Relaxed structures: Rh2CuAl3

In Rh2CuAl3, a fraction x of the Cu atoms was replaced by Ni. Every composition used one cell of 12 atoms with 2 of these sites, and the atoms and the lattice relaxed.

Rh2CuAl3 (P2/m), relaxed in r2SCAN (doubtful: the cells may differ in a second way, such as a distortion that only some of them made, so their differences needn't come from the stated change):
{"group": "P2/m", "cell": {"a": 4.217, "b": 2.95, "c": 6.666, "beta": 107.44}, "sites": [["Al", "1e", 0.5, 0.5, 0], ["Al", "2n", 0.1717, 0.5, 0.3358], ["Cu", "1a", 0, 0, 0], ["Rh", "2m", 0.3309, 0, 0.6715]]}

Rh2CuAl3 (P2/m), relaxed in PBEsol (doubtful: the cells may differ in a second way, such as a distortion that only some of them made, so their differences needn't come from the stated change):
{"group": "P2/m", "cell": {"a": 4.216, "b": 2.939, "c": 6.65, "beta": 107.18}, "sites": [["Al", "1e", 0.5, 0.5, 0], ["Al", "2n", 0.1736, 0.5, 0.3358], ["Cu", "1a", 0, 0, 0], ["Rh", "2m", 0.3284, 0, 0.6713]]}

Rh2CuAl3 (P2/m), relaxed in r2SCAN+rVV10 (doubtful: the cells may differ in a second way, such as a distortion that only some of them made, so their differences needn't come from the stated change):
{"group": "P2/m", "cell": {"a": 4.207, "b": 2.944, "c": 6.65, "beta": 107.48}, "sites": [["Al", "1e", 0.5, 0.5, 0], ["Al", "2n", 0.1715, 0.5, 0.3354], ["Cu", "1a", 0, 0, 0], ["Rh", "2m", 0.3308, 0, 0.6712]]}

Rh2CuAl3 (P2/m), relaxed in HSE06 (doubtful: the cells may differ in a second way, such as a distortion that only some of them made, so their differences needn't come from the stated change):
{"group": "P2/m", "cell": {"a": 4.234, "b": 2.926, "c": 6.651, "beta": 105.83}, "sites": [["Al", "1e", 0.5, 0.5, 0], ["Al", "2n", 0.1808, 0.5, 0.3407], ["Cu", "1a", 0, 0, 0], ["Rh", "2m", 0.3225, 0, 0.6728]]}

Rh2CuAl3 (P2/m), relaxed in HISS (doubtful: the cells may differ in a second way, such as a distortion that only some of them made, so their differences needn't come from the stated change):
{"group": "P2/m", "cell": {"a": 4.225, "b": 2.911, "c": 6.644, "beta": 106.05}, "sites": [["Al", "1e", 0.5, 0.5, 0], ["Al", "2n", 0.1799, 0.5, 0.3409], ["Cu", "1a", 0, 0, 0], ["Rh", "2m", 0.3236, 0, 0.6726]]}

Rh4CuNiAl6 (C2/m), relaxed in r2SCAN+rVV10 (doubtful: the cells may differ in a second way, such as a distortion that only some of them made, so their differences needn't come from the stated change):
{"group": "C2/m", "cell": {"a": 8.38, "b": 5.882, "c": 6.75, "beta": 111.39}, "sites": [["Al", "4e", 0.25, 0.25, 0], ["Al", "8j", 0.079, 0.2476, 0.3305], ["Cu", "2b", 0, 0.5, 0], ["Ni", "2a", 0, 0, 0], ["Rh", "4i", 0.172, 0.5, 0.6677], ["Rh", "4i", 0.1725, 0, 0.6721]]}

Rh4CuNiAl6 (C2/m), relaxed in HISS (doubtful: the cells may differ in a second way, such as a distortion that only some of them made, so their differences needn't come from the stated change):
{"group": "C2/m", "cell": {"a": 8.423, "b": 5.797, "c": 6.866, "beta": 113.18}, "sites": [["Al", "4e", 0.25, 0.25, 0], ["Al", "8j", 0.0777, 0.2459, 0.3346], ["Cu", "2b", 0, 0.5, 0], ["Ni", "2a", 0, 0, 0], ["Rh", "4i", 0.1741, 0.5, 0.669], ["Rh", "4i", 0.1771, 0, 0.6719]]}

Rh2NiAl3 (P2/m), relaxed in r2SCAN (doubtful: the cells may differ in a second way, such as a distortion that only some of them made, so their differences needn't come from the stated change):
{"group": "P2/m", "cell": {"a": 4.209, "b": 2.906, "c": 6.501, "beta": 104.57}, "sites": [["Al", "1e", 0.5, 0.5, 0], ["Al", "2n", 0.1703, 0.5, 0.3263], ["Ni", "1a", 0, 0, 0], ["Rh", "2m", 0.3246, 0, 0.6686]]}

Rh2NiAl3 (P2/m), relaxed in PBEsol (doubtful: the cells may differ in a second way, such as a distortion that only some of them made, so their differences needn't come from the stated change):
{"group": "P2/m", "cell": {"a": 4.205, "b": 2.899, "c": 6.485, "beta": 104.34}, "sites": [["Al", "1e", 0.5, 0.5, 0], ["Al", "2n", 0.171, 0.5, 0.3264], ["Ni", "1a", 0, 0, 0], ["Rh", "2m", 0.3238, 0, 0.6684]]}

Rh2NiAl3 (P2/m), relaxed in r2SCAN+rVV10 (doubtful: the cells may differ in a second way, such as a distortion that only some of them made, so their differences needn't come from the stated change):
{"group": "P2/m", "cell": {"a": 4.199, "b": 2.9, "c": 6.487, "beta": 104.62}, "sites": [["Al", "1e", 0.5, 0.5, 0], ["Al", "2n", 0.1702, 0.5, 0.326], ["Ni", "1a", 0, 0, 0], ["Rh", "2m", 0.3246, 0, 0.6684]]}

Rh2NiAl3 (P2/m), relaxed in HSE06 (doubtful: the cells may differ in a second way, such as a distortion that only some of them made, so their differences needn't come from the stated change):
{"group": "P2/m", "cell": {"a": 4.215, "b": 2.885, "c": 6.485, "beta": 103.91}, "sites": [["Al", "1e", 0.5, 0.5, 0], ["Al", "2n", 0.1729, 0.5, 0.3278], ["Ni", "1a", 0, 0, 0], ["Rh", "2m", 0.3219, 0, 0.6686]]}

Rh2NiAl3 (P2/m), relaxed in HISS (doubtful: the cells may differ in a second way, such as a distortion that only some of them made, so their differences needn't come from the stated change):
{"group": "P2/m", "cell": {"a": 4.197, "b": 2.876, "c": 6.464, "beta": 104.07}, "sites": [["Al", "1e", 0.5, 0.5, 0], ["Al", "2n", 0.1721, 0.5, 0.3274], ["Ni", "1a", 0, 0, 0], ["Rh", "2m", 0.3223, 0, 0.6683]]}
